Computed properties of In2AuCoSb2 (R-3m)

The starting structure is that of NiSi2 (Fm-3m), with Ni replaced by equal parts of Co and Au and Si replaced by equal parts of In and Sb in one ordered arrangement.

r2SCAN: meta-GGA DFT (our DFT code), gave the structure
HSE06: hybrid DFT (our DFT code), at the r2SCAN geometry
PBEsol: plane-wave DFT (our DFT code), relaxed for itself
PET-OMat-S: machine-learned potential, relaxed for itself

Computing times, on virtual CPUs of a shared AMD EPYC server
Method | k-points | One run
r2SCAN (our DFT code) | 10×10×10 | 1.8 min on 1 CPU
r2SCAN (VASP) | 10×10×10 | not given
PBEsol (our DFT code) | 10×10×10 | 63 s on 1 CPU
TM (VASP) | 10×10×10 | not given
r2SCAN+rVV10 (our DFT code) | 10×10×10 | 70 s on 1 CPU
HSE06 (our DFT code) | 10×10×10 | 2.8 min on 16 CPUs
PET-OMat-S | n/a | under 1 s on 1 CPU
PBEsol+DMFT (w2dynamics) | 10×10×10 | not given
One run is the wall time to compute the 6-atom cell from scratch, at fixed geometry with those k-points, plus any analysis of its bands, orbitals and charges, which differs between methods. DMFT's k-points and times are for primitive cells, which can have fewer atoms, and one run covers its bands and all the iterations of its loop.

The properties listed below are for a state with no moment on Co. HSE06 tends to make a metal's bands too wide and its moments too large, so a GGA is often nearer to measurement. The density of states is a broadened average over interpolated bands, and can be 20% or more from the value at the Fermi level itself.

The crystal is trigonal (R-3m). Its primitive cell in extended XYZ format, in Å:
6
Lattice="2.2333 3.8681 0 -2.2333 3.8681 0 0 -2.5788 7.7623" pbc="T T T"
Co 0 2.579 3.881
In 0 0 3.11
In 0 5.158 4.652
Sb 0 2.579 1.361
Sb 0 2.579 6.402
Au 0 0 0

Property | r2SCAN | HSE06 | PBEsol | PET-OMat-S
Formation energy (eV/atom) | −0.036 | n/a | −0.074 | −0.072
Volume per atom (Å³) | 22.35 | n/a | 21.85 | 22.91
Bulk modulus (GPa) | n/a | n/a | 89 | 80
Density of states at E_F (states/eV per atom) | 0.44 | 0.37 | 0.47 | n/a
Shear modulus (GPa) | n/a | n/a | 29 | 22
Debye temperature from elasticity (K) | n/a | n/a | 212 | 185
Highest phonon at Γ (cm⁻¹) | n/a | n/a | 226 | 203

It has no band gap in r2SCAN. It has none in HSE06 either. Dynamical mean-field theory (PBEsol+DMFT in w2dynamics; U = 7.3 eV and J = 0.88 eV on Co d; a static U of 2 eV on Sb p) describes the paramagnet at 600 K. Such results depend on U and J, and some true Mott insulators stay metals. The paramagnet is a Fermi liquid. It has a mass enhancement of 1.2 and no large unscreened d moment.

At 0 K, PBEsol finds no imaginary vibration at the zone centre.